Zr2CrMnFe2 (C2/m)

This crystal was built from Zr2CrMn3 (R-3m) by replacing 66.7% of the Mn by Fe in an ordered pattern.

How was it computed?
r2SCAN: meta-GGA DFT, gave the structure
PBEsol: plane-wave DFT, relaxed for itself
SevenNet-0: machine-learned potential, relaxed for itself

Computing times, on virtual CPUs of a shared AMD EPYC server
Method | k-points | One run
r2SCAN | 9×9×9 | 2.1 min on 2 CPUs
PBEsol | 9×9×9 | 2 min on 1 CPU
r2SCAN+rVV10 | 9×9×9 | 78 s on 2 CPUs
SevenNet-0 | n/a | under 1 s on 1 CPU
PBEsol+DMFT (w2dynamics) | 8×8×8 | not given
One run is the wall time to compute the 6-atom cell from scratch, at fixed geometry with those k-points, plus any analysis of its bands, orbitals and charges, which differs between methods. DMFT's k-points and times are for primitive cells, which can have fewer atoms, and one run covers its bands and all the iterations of its loop.

r2SCAN tends to overstate a metal's moments. The formation energy's elemental references include antiferromagnetic fcc Mn. The density of states is a broadened average over interpolated bands, and can be 20% or more from the value at the Fermi level itself. The spins were started parallel, and another order may lie lower.

Where are the atoms?
The crystal is monoclinic (C2/m). Its primitive cell in POSCAR format:
Zr2CrMnFe2
1.0
2.5587 1.4548 4.098
-2.5888 1.4946 4.1011
0.0195 -2.9433 4.098
Cr Fe Mn Zr
1 2 1 2
Direct
0 0 0
0 0 0.5
0.5 0 0
0 0.5 0
0.3762 0.3723 0.3762
0.6238 0.6277 0.6238

What is known of its stability?
At 0 K, r2SCAN finds no imaginary vibration at the zone centre. Its r2SCAN energy of mixing from Zr2CrMn3 and Zr2CrFe3 in the R-3m structure is −4 meV/atom.

What does the calculation predict?
Formation energy (eV/atom): PBEsol gives −0.223, SevenNet-0 gives −0.232
Spin moment per atom (μB): PBEsol gives 0.42
Volume per atom (Å³): PBEsol gives 13.88, SevenNet-0 gives 14.62
Bulk modulus (GPa): PBEsol gives 179, SevenNet-0 gives 133
Density of states within 0.4 eV of E_F (states/eV per atom): PBEsol gives 1.11
Shear modulus (GPa): PBEsol gives 58, SevenNet-0 gives 32
Debye temperature from elasticity (K): PBEsol gives 375, SevenNet-0 gives 284

The hybrid HSE06 in a DFT program has no result, as its electronic state failed the program's own checks. Dynamical mean-field theory (PBEsol+DMFT in w2dynamics; U = 4.5 eV and J = 0.7 eV on Cr d; U = 6.6 eV and J = 0.82 eV on Fe d; U = 6 eV and J = 0.76 eV on Mn d) describes the paramagnet at 600 K. Such results depend on U and J. The paramagnet is a metal whose quasiparticles are damped, so its mass enhancement is rough. It has a mass enhancement of 2.4 and unscreened d moments of up to 1.7 μB.